Relaxed structures: ZrTi2

One point defect at a time was put into ZrTi2: Ti vacancy; Ti-on-Zr antisite. The perfect cell has 36 atoms. Its lattice was held, and the atoms relaxed.

A neutral Ti vacancy in ZrTi2 (P6/mmm), 36-atom cell, relaxed in PBEsol (VASP):
{"group": "P-6m2", "cell": {"a": 9.305, "c": 8.925}, "sites": [["Ti", "1e", "2/3", "1/3", 0], ["Ti", "2h", "1/3", "2/3", 0.3328], ["Ti", "2i", "2/3", "1/3", 0.3277], ["Ti", "3j", 0.1682, 0.3364, 0], ["Ti", "3j", 0.3358, 0.1679, 0], ["Ti", "6n", 0.1651, 0.3303, 0.335], ["Ti", "6n", 0.3353, 0.1677, 0.3326], ["Zr", "1b", 0, 0, 0.5], ["Zr", "2g", 0, 0, 0.1634], ["Zr", "3k", 0.5004, 0.0009, 0.5], ["Zr", "6n", 0.0095, 0.5048, 0.1677]]}

A neutral Ti-on-Zr antisite in ZrTi2 (P6/mmm), 36-atom cell, relaxed in PBEsol (VASP):
{"group": "P6/mmm", "cell": {"a": 9.305, "c": 8.925}, "sites": [["Ti", "1a", 0, 0, 0], ["Ti", "2d", "1/3", "2/3", 0.5], ["Ti", "4h", "1/3", "2/3", 0.1655], ["Ti", "6m", 0.1663, 0.3325, 0.5], ["Ti", "12o", 0.165, 0.3299, 0.1631], ["Zr", "2e", 0, 0, 0.33], ["Zr", "3f", 0, 0.5, 0], ["Zr", "6i", 0, 0.5, 0.3328]]}
